Crystal record: Ba2NiWSe6 (Fm-3m)

Ba2NiWSe6 was modelled from Ba2NiWO6 (Fm-3m) by replacing O by Se.

How was it computed?
We optimised the atoms and lattice with plane-wave PBEsol in VASP, keeping the symmetry. We then ran r2SCAN (VASP) on the result.

Computing times, on virtual CPUs of a shared server
Method | k-points | One run
PBEsol (VASP) | 6×6×6 | 3.5 min on 2 CPUs
r2SCAN (VASP) | 6×6×6 | 13 min on 2 CPUs
One run is the wall time to compute the 10-atom cell from scratch, at fixed geometry with those k-points, plus any analysis of its bands, orbitals and charges, which differs between methods.

A machine-learned potential finds that this structure, once disturbed, distorts and gains at least 109 meV per atom. The density of states is a broadened average over interpolated bands, and can be 20% or more from the value at the Fermi level itself. The properties listed below are for a state with no moment on Ni.

What does the calculation predict?
Method | Formation energy (eV/atom) | Volume per atom (Å³) | Density of states at E_F (states/eV per atom)
PBEsol | −0.817 | 23.89 | 0.69
r2SCAN | n/a | n/a | 0.60

It has no band gap in PBEsol, and the states at the Fermi level are mainly Se p, W d and Ni d.

Where are the atoms?
Cubic, Fm-3m (No. 225), with a = 9.849 Å
Se 24e (0, 0, 0.254)
Ni 4b (0, 0, 1/2)
Ba 8c (1/4, 1/4, 1/4)
W 4a (0, 0, 0)